Relaxed structures from a DFT study of Ti on Li's site in LiNbO3 (R3c)

They can include metastable forms and reference structures, such as a clean host or a free molecule. Learned potentials proposed many of the starting structures, and made any amorphous part.

A periodic cell (Li15Nb16O48Ti, net moment 1 μB), relaxed in HSE06:
80
Lattice="-5.1376 -8.8986 0 -10.2753 0 0 -5.1376 -2.9662 -9.2559" pbc="T T T"
Ti -15.35 -3.01 -9.113
Nb -17.856 -10.393 -8.586
Nb -12.896 -10.288 -8.568
Nb -15.403 -6.061 -8.645
Nb -10.271 -5.921 -8.519
O -6.648 -2.785 -7.768
O -9.371 -10.602 -7.701
O -9.28 -7.24 -7.658
O -11.911 -6.148 -7.654
O -14.835 -4.374 -7.654
O -14.46 -10.59 -7.639
O -17.386 -8.886 -7.565
O -12.19 -8.856 -7.643
O -14.39 -7.265 -7.648
O -6.775 -6.15 -7.642
O -9.622 -4.408 -7.643
O -11.812 -2.826 -7.64
Li -10.234 -8.903 -6.989
Li -12.852 -4.468 -6.981
Li -7.674 -4.446 -7.007
Li -15.417 -8.905 -6.887
Nb -7.652 -7.39 -6.279
Nb -12.855 -7.397 -6.207
Nb -10.273 -2.98 -6.198
Nb -5.08 -2.965 -6.205
O -16.04 -10.347 -5.345
O -10.928 -10.336 -5.337
O -13.844 -8.725 -5.344
O -8.73 -8.638 -5.268
O -16.321 -7.633 -5.335
O -11.228 -7.611 -5.317
O -13.484 -5.872 -5.348
O -8.346 -5.868 -5.327
O -11.26 -4.295 -5.313
O -6.123 -4.223 -5.277
O -13.735 -3.151 -5.318
O -8.63 -3.161 -5.34
Li -12.852 -10.382 -4.659
Li -7.682 -10.308 -4.667
Li -10.251 -5.952 -4.683
Li -15.392 -5.933 -4.649
Nb -10.255 -8.925 -3.993
Nb -7.693 -4.53 -3.982
Nb -15.411 -8.882 -3.901
Nb -12.815 -4.429 -3.896
O -11.929 -9.125 -2.996
O -6.779 -9.114 -3.042
O -14.759 -7.374 -3.025
O -11.854 -5.764 -3.011
O -6.693 -5.783 -3.021
O -9.349 -4.673 -3.001
O -4.197 -4.666 -3.023
O -12.181 -2.941 -2.997
O -9.29 -1.304 -3.027
O -4.123 -1.336 -3.032
O -9.705 -7.412 -2.939
O -7.131 -2.964 -2.94
Li -7.713 -7.437 -2.388
Li -10.228 -2.964 -2.361
Li -12.833 -7.427 -2.333
Li -5.154 -2.986 -2.338
Nb -10.214 -5.933 -1.724
Nb -7.616 -1.529 -1.715
Nb -5.113 -5.899 -1.611
Nb -2.644 -1.463 -1.621
O -8.368 -8.853 -0.726
O -13.592 -8.843 -0.658
O -6.079 -7.314 -0.714
O -13.789 -6.128 -0.707
O -8.593 -6.146 -0.715
O -10.921 -4.399 -0.694
O -5.778 -4.413 -0.712
O -3.57 -2.798 -0.709
O -8.751 -2.717 -0.667
O -6.055 -1.697 -0.696
O -11.226 -1.607 -0.707
O -11.306 -7.178 -0.636
Li -12.845 -4.444 -0.015
Li -7.69 -4.377 -0.039
Li -5.136 -0.008 -0.015

A periodic cell (Li15Nb16O48Ti, charge +3), relaxed in DD-RSH-CAM:
80
Lattice="-5.1376 -8.8986 0 -10.2753 0 0 -5.1376 -2.9662 -9.2559" pbc="T T T"
Ti -5.131 -2.96 -9.178
Nb -17.869 -10.353 -8.567
Nb -12.913 -10.299 -8.562
Nb -15.445 -6.032 -8.562
Nb -10.273 -5.93 -8.518
O -9.366 -10.695 -7.79
O -14.846 -4.339 -7.786
O -6.608 -2.767 -7.783
O -12.232 -8.856 -7.667
O -9.254 -7.217 -7.657
O -11.9 -6.179 -7.662
O -6.769 -6.166 -7.674
O -9.672 -4.407 -7.656
O -11.825 -2.774 -7.671
O -14.442 -10.614 -7.636
O -17.376 -8.881 -7.632
O -14.418 -7.202 -7.633
Li -10.269 -8.895 -7.006
Li -12.838 -4.453 -7.01
Li -7.712 -4.446 -7.012
Li -15.408 -8.897 -6.861
Nb -12.836 -7.39 -6.199
Nb -7.728 -7.416 -6.199
Nb -10.262 -2.979 -6.2
Nb -5.137 -2.965 -6.153
O -16.014 -10.351 -5.361
O -13.858 -8.691 -5.363
O -16.374 -7.651 -5.354
O -10.904 -10.344 -5.344
O -8.737 -8.706 -5.346
O -11.22 -7.64 -5.308
O -13.451 -5.878 -5.342
O -8.322 -5.889 -5.314
O -11.288 -4.264 -5.317
O -6.133 -4.271 -5.335
O -13.784 -3.175 -5.335
O -8.645 -3.21 -5.337
Li -12.886 -10.376 -4.686
Li -17.956 -10.338 -4.682
Li -15.388 -5.97 -4.684
Li -10.274 -5.931 -4.682
Nb -15.409 -8.895 -3.923
Nb -10.313 -8.863 -3.913
Nb -7.712 -4.498 -3.916
Nb -12.79 -4.426 -3.915
O -6.762 -9.135 -3.055
O -14.8 -7.375 -3.051
O -9.261 -1.292 -3.053
O -11.898 -9.116 -3.002
O -9.676 -7.372 -3.007
O -11.822 -5.727 -3.007
O -6.71 -5.745 -2.994
O -9.324 -4.698 -3.007
O -4.181 -4.69 -3.012
O -12.215 -2.936 -2.998
O -7.102 -2.931 -3.014
O -4.124 -1.277 -3.011
Li -12.862 -7.416 -2.392
Li -7.691 -7.436 -2.391
Li -10.261 -2.945 -2.392
Li -5.132 -2.961 -2.34
Nb -5.048 -5.862 -1.665
Nb -7.694 -1.59 -1.664
Nb -2.664 -1.436 -1.66
Nb -10.273 -5.926 -1.636
O -13.673 -8.908 -0.691
O -8.33 -8.843 -0.736
O -6 -7.388 -0.686
O -11.309 -7.232 -0.727
O -13.774 -6.161 -0.726
O -8.637 -6.173 -0.718
O -10.884 -4.387 -0.724
O -5.731 -4.442 -0.713
O -8.728 -2.788 -0.736
O -3.569 -2.739 -0.717
O -6.122 -1.717 -0.709
O -11.156 -1.5 -0.682
Li -7.655 -4.418 -0.019
Li -2.616 -4.414 -0.019
Li -5.137 -0.053 -0.022

A periodic cell (Li15Nb16O48Ti, charge +2, net moment 1 μB), relaxed in DD-RSH-CAM:
80
Lattice="-5.1376 -8.8986 0 -10.2753 0 0 -5.1376 -2.9662 -9.2559" pbc="T T T"
Ti -5.131 -2.956 -9.151
Nb -17.869 -10.347 -8.565
Nb -12.913 -10.301 -8.564
Nb -15.432 -6.031 -8.564
Nb -10.267 -5.928 -8.532
O -9.328 -10.648 -7.76
O -14.824 -4.381 -7.763
O -6.654 -2.758 -7.759
O -12.228 -8.855 -7.665
O -9.254 -7.216 -7.662
O -11.892 -6.172 -7.665
O -6.76 -6.17 -7.671
O -9.663 -4.408 -7.66
O -11.821 -2.77 -7.668
O -14.46 -10.601 -7.649
O -17.349 -8.865 -7.645
O -14.409 -7.224 -7.646
Li -10.257 -8.892 -7.01
Li -12.833 -4.459 -7.006
Li -7.708 -4.445 -7.01
Li -15.404 -8.897 -6.875
Nb -12.829 -7.4 -6.208
Nb -7.714 -7.408 -6.208
Nb -10.266 -2.974 -6.208
Nb -5.133 -2.963 -6.177
O -16.015 -10.349 -5.356
O -10.893 -10.347 -5.353
O -13.85 -8.693 -5.356
O -8.722 -8.705 -5.353
O -13.452 -5.883 -5.355
O -16.366 -7.644 -5.348
O -11.214 -7.641 -5.319
O -8.314 -5.887 -5.328
O -11.285 -4.259 -5.328
O -6.132 -4.26 -5.35
O -13.79 -3.179 -5.346
O -8.645 -3.198 -5.343
Li -12.866 -10.374 -4.676
Li -17.956 -10.346 -4.678
Li -15.387 -5.956 -4.68
Li -10.264 -5.926 -4.69
Nb -15.404 -8.894 -3.915
Nb -10.284 -8.879 -3.914
Nb -7.704 -4.468 -3.914
Nb -12.813 -4.439 -3.914
O -11.885 -9.125 -3.023
O -6.756 -9.133 -3.048
O -14.795 -7.378 -3.039
O -9.663 -7.372 -3.02
O -11.826 -5.734 -3.016
O -6.706 -5.735 -3.015
O -9.326 -4.688 -3.023
O -4.184 -4.689 -3.028
O -12.221 -2.941 -3.019
O -7.093 -2.929 -3.022
O -9.257 -1.29 -3.044
O -4.118 -1.281 -3.025
Li -12.858 -7.427 -2.365
Li -7.686 -7.429 -2.387
Li -5.129 -2.959 -2.35
Li -10.261 -2.948 -2.388
Nb -10.27 -5.926 -1.644
Nb -5.085 -5.882 -1.638
Nb -7.688 -1.539 -1.638
Nb -2.62 -1.458 -1.636
O -13.546 -8.888 -0.714
O -8.322 -8.852 -0.739
O -6.07 -7.286 -0.707
O -11.288 -7.226 -0.73
O -13.78 -6.155 -0.726
O -8.645 -6.159 -0.72
O -10.882 -4.402 -0.726
O -5.736 -4.423 -0.721
O -8.716 -2.777 -0.734
O -3.571 -2.753 -0.724
O -6.098 -1.714 -0.717
O -11.199 -1.613 -0.703
Li -7.659 -4.411 -0.03
Li -2.604 -4.419 -0.026
Li -5.127 -0.044 -0.033

A periodic cell (Li15Nb16O48Ti, charge +1), relaxed in DD-RSH-CAM:
80
Lattice="-5.1376 -8.8986 0 -10.2753 0 0 -5.1376 -2.9662 -9.2559" pbc="T T T"
Li -10.227 -2.972 -9.237
Ti -10.51 -11.787 -9.032
Nb -17.912 -10.397 -8.587
Nb -12.724 -10.383 -8.63
Nb -15.415 -6.02 -8.539
Nb -10.281 -5.959 -8.526
O -9.437 -10.681 -7.786
O -12.157 -8.907 -7.661
O -9.262 -7.246 -7.66
O -11.909 -6.216 -7.675
O -6.761 -6.21 -7.658
O -14.827 -4.412 -7.711
O -11.869 -2.793 -7.666
O -14.468 -10.74 -7.642
O -17.41 -8.921 -7.635
O -14.405 -7.256 -7.647
O -9.666 -4.472 -7.639
O -6.674 -2.91 -7.541
Li -10.242 -8.927 -6.969
Li -12.831 -4.465 -6.967
Li -15.362 -8.982 -6.944
Li -7.734 -4.504 -6.944
Nb -10.192 -2.914 -6.271
Nb -12.82 -7.448 -6.223
Nb -7.716 -7.43 -6.202
Nb -5.174 -3.022 -6.128
O -16.01 -10.347 -5.356
O -13.843 -8.739 -5.366
O -13.431 -5.933 -5.366
O -11.291 -4.264 -5.356
O -13.768 -3.204 -5.352
O -10.891 -10.391 -5.293
O -8.732 -8.731 -5.342
O -16.369 -7.665 -5.344
O -11.207 -7.676 -5.313
O -8.326 -5.918 -5.329
O -8.641 -3.237 -5.304
O -6.11 -4.332 -5.244
Li -17.951 -10.367 -4.699
Li -15.356 -5.985 -4.652
Li -10.274 -5.903 -4.7
Li -7.728 -1.503 -4.641
Nb -12.742 -4.432 -3.975
Nb -15.402 -8.911 -3.922
Nb -10.289 -8.884 -3.895
Nb -7.705 -4.469 -3.878
O -14.773 -7.385 -3.079
O -4.163 -4.702 -3.072
O -11.892 -9.139 -3.002
O -6.751 -9.149 -3.05
O -9.662 -7.406 -2.984
O -6.716 -5.762 -3.003
O -11.825 -5.75 -3.048
O -9.341 -4.724 -2.996
O -7.118 -2.953 -2.99
O -12.197 -2.94 -3.003
O -9.258 -1.307 -3.043
O -4.119 -1.304 -3.007
Li -12.836 -7.39 -2.392
Li -7.637 -7.448 -2.389
Li -10.234 -2.979 -2.359
Li -5.156 -2.969 -2.345
Nb -5.044 -5.844 -1.696
Nb -2.631 -1.492 -1.651
Nb -10.262 -5.926 -1.601
Nb -7.734 -1.493 -1.58
O -6.077 -7.269 -0.833
O -5.729 -4.404 -0.752
O -13.627 -8.899 -0.696
O -8.303 -8.871 -0.749
O -11.347 -7.254 -0.73
O -8.724 -6.161 -0.653
O -13.774 -6.145 -0.738
O -10.91 -4.385 -0.722
O -8.741 -2.801 -0.727
O -3.571 -2.775 -0.72
O -6.128 -1.698 -0.686
O -11.21 -1.562 -0.645
Li -7.669 -4.445 -0.028
Li -2.594 -4.448 -0.014

A periodic cell (Li15Nb16O48Ti, net moment 1 μB), relaxed in DD-RSH-CAM:
80
Lattice="-5.1376 -8.8986 0 -10.2753 0 0 -5.1376 -2.9662 -9.2559" pbc="T T T"
Li -7.72 -7.386 -9.253
Ti -15.359 -2.999 -9.121
Nb -17.842 -10.381 -8.578
Nb -12.907 -10.292 -8.557
Nb -15.395 -6.097 -8.643
Nb -10.282 -5.92 -8.517
O -6.66 -2.759 -7.781
O -9.364 -10.647 -7.702
O -9.288 -7.219 -7.662
O -14.862 -4.369 -7.684
O -14.461 -10.601 -7.636
O -17.368 -8.872 -7.614
O -12.216 -8.86 -7.643
O -14.4 -7.261 -7.612
O -11.91 -6.157 -7.648
O -6.789 -6.173 -7.627
O -9.65 -4.413 -7.635
O -11.821 -2.795 -7.61
Li -10.223 -8.932 -7.011
Li -12.873 -4.466 -6.988
Li -7.67 -4.468 -7.015
Li -15.416 -8.901 -6.845
Nb -7.67 -7.377 -6.254
Nb -12.843 -7.396 -6.202
Nb -10.269 -2.98 -6.192
Nb -5.084 -2.98 -6.198
O -10.885 -10.356 -5.377
O -8.726 -8.69 -5.368
O -16.013 -10.352 -5.331
O -13.846 -8.702 -5.328
O -16.357 -7.652 -5.321
O -11.218 -7.615 -5.334
O -13.46 -5.884 -5.332
O -8.32 -5.89 -5.339
O -11.265 -4.272 -5.301
O -6.134 -4.254 -5.349
O -13.76 -3.188 -5.306
O -8.631 -3.17 -5.349
Li -12.818 -10.366 -4.672
Li -7.681 -10.324 -4.653
Li -10.229 -5.936 -4.696
Li -15.397 -5.942 -4.632
Nb -10.246 -8.887 -3.963
Nb -15.402 -8.889 -3.894
Nb -7.685 -4.457 -3.93
Nb -12.813 -4.44 -3.886
O -11.877 -9.112 -3.09
O -9.321 -4.648 -3.064
O -6.76 -9.13 -3.035
O -14.782 -7.381 -3.015
O -9.622 -7.421 -3.029
O -11.835 -5.762 -3.009
O -6.687 -5.751 -3.032
O -4.18 -4.682 -3.014
O -7.062 -2.971 -3.017
O -12.209 -2.949 -2.993
O -9.27 -1.29 -3.015
O -4.11 -1.312 -3.045
Li -7.671 -7.426 -2.372
Li -12.829 -7.44 -2.338
Li -10.23 -2.96 -2.323
Li -5.129 -2.975 -2.324
Nb -10.219 -5.929 -1.706
Nb -7.63 -1.494 -1.682
Nb -5.114 -5.892 -1.599
Nb -2.641 -1.457 -1.612
O -8.368 -8.856 -0.725
O -11.364 -7.271 -0.67
O -6.099 -7.288 -0.727
O -8.617 -6.152 -0.7
O -13.82 -6.105 -0.686
O -5.772 -4.409 -0.711
O -3.592 -2.769 -0.714
O -6.076 -1.692 -0.68
O -11.257 -1.601 -0.694
O -13.605 -8.811 -0.626
O -10.962 -4.373 -0.645
O -8.81 -2.774 -0.642
Li -7.69 -4.371 -0.025
Li -5.142 -0.018 -0.003
